Hexagonal PrRu3C2 from first principles

PrRu3C2 was modelled from LaRu3C2 (P6/mmm; itself made from YRu3Si2 by substitution) by replacing La by Pr.

How was it computed?
Structure relaxed by PBE in the program VASP. Also run on that structure: LAK (VASP). Relaxed separately: the machine-learned potential PET-OMat-S.

Computing times, on virtual CPUs of a shared server
Method | k-points | One run
PBE (VASP) | 7×7×12 | 1.9 min on 4 CPUs
LAK (VASP) | 7×7×12 | 12 min on 4 CPUs
PET-OMat-S | n/a | under 1 s on 1 CPU
One run is the wall time to compute the 6-atom cell from scratch, at fixed geometry with those k-points, plus any analysis of its bands, orbitals and charges, which differs between methods.

The formation energy's elemental references include diamond-cubic C. PBE: Without U the 4f levels lie too near the Fermi level. LAK: Without U the 4f levels lie too near the Fermi level. The spins were started parallel, and another order may lie lower.

Where are the atoms?
The crystal is hexagonal (P6/mmm). Its primitive cell in JSON:
{"lattice_angstrom": [[5.5317, 0.0, 0.0], [-2.7658, 4.7906, 0.0], [0.0, 0.0, 2.8773]], "species": ["C", "C", "Ru", "Ru", "Ru", "Pr"], "fractional": [[0.6667, 0.3333, 0.0], [0.3333, 0.6667, 0.0], [0.5, 0.5, 0.5], [0.5, 0.0, 0.5], [0.0, 0.5, 0.5], [0.0, 0.0, 0.0]]}

What does the calculation predict?
Property | PBE | PET-OMat-S | LAK
Formation energy (eV/atom) | −0.119 | −0.004 | n/a
Spin moment per atom (μB) | 0.29 | n/a | 0.32
Volume per atom (Å³) | 12.71 | 13.04 | n/a
Bulk modulus (GPa) | n/a | 240 | n/a

It has no band gap in PBE, and the states at the Fermi level are mainly Pr f and Ru d.

What is known of its stability?
At 0 K, PET-OMat-S finds a vibration that is very soft or unstable.